Computed properties of HfNb3C2N2 (P3m1)

HfNb3C2N2 was modelled from HfTa3C2N2 (P3m1; itself made from TaN by substitution) by replacing Ta by Nb.

Method
Our DFT code relaxed the cell in r2SCAN, with our DFT code's soft PAW datasets, plane waves to 500 eV, Gaussian smearing of 0.1 eV. A copy was also relaxed with PBEsol (our DFT code).

Computing times, on virtual CPUs of a shared AMD EPYC server
Method | k-points | One run
r2SCAN (our DFT code) | 15×15×4 | 79 s on 1 CPU
PBEsol (our DFT code) | 15×15×4 | 42 s on 1 CPU
r2SCAN-L (VASP) | 15×15×4 | not given
SCAN (VASP) | 15×15×4 | not given
HSE06 (our DFT code) | 12×12×3 | 54 s on 6 CPUs
PBEsol+DMFT (w2dynamics) | 16×16×4 | not given
One run is the wall time to compute the 8-atom cell from scratch, at fixed geometry with those k-points, plus any analysis of its bands, orbitals and charges, which differs between methods. DMFT's k-points and times are for primitive cells, which can have fewer atoms, and one run covers its bands and all the iterations of its loop.

The formation energy's elemental references include diamond-cubic C. The resistivity is only the part that phonons cause in a perfect, ordered crystal, by the Boltzmann equation with harmonic phonons and no thermal expansion. In tests, half of 74 compounds measured 1.1 to 2 times r2SCAN's value, or 1.2 to 2.1 times PBEsol's, in part from their defects. A quarter measured more, carbides often several times as much, and a few about a third less than was computed. Spin-orbit coupling is left out, and can matter with Hf: in tests with Ta, W, Re, Ir and Pt, leaving it out put the resistivity 4 to 36% low. With a mean free path under about 3 nm a real metal's resistivity begins to saturate. That is left out, and may be why PBEsol puts titanium's and vanadium's about 25% high. Vanadium's is 60% high in r2SCAN, which makes its coupling too strong. The mean over directions is the inverse of the mean conductivity, and is near a polycrystal's value.

Properties
Property | Method and value
Formation energy (eV/atom) | r2SCAN gives −0.786, PBEsol gives −0.746
Volume per atom (Å³) | r2SCAN gives 11.70, PBEsol gives 11.46
Resistivity from phonons at 300 K (mean over directions), in μΩ cm | r2SCAN gives 70.9, PBEsol gives 44.0
Bulk modulus (GPa) | PBEsol gives 287

It has no band gap in r2SCAN, and the states at the Fermi level are mainly Nb d. It has none in HSE06 either. Dynamical mean-field theory (PBEsol+DMFT in w2dynamics; U = 3.1 eV and J = 0.48 eV on Nb d; a static U of 6 eV on N p) describes the paramagnet at 600 K. Such results depend on U and J, and some true Mott insulators stay metals. The paramagnet is a Fermi liquid. It has a mass enhancement of 1.1 and no large unscreened d moment.

Stability
At 0 K, r2SCAN finds no imaginary vibration in a supercell of 400 atoms.

Structure
Trigonal, P3m1 (No. 156), with a = 3.100 Å, c = 11.241 Å
C 1c (2/3, 1/3, 0.3747), 1c (2/3, 1/3, 0.8726)
N 1b (1/3, 2/3, 0.1230), 1b (1/3, 2/3, 0.6261)
Hf 1a (0, 0, 0.9996)
Nb 1a (0, 0, 0.2515), 1a (0, 0, 0.5003), 1a (0, 0, 0.7523)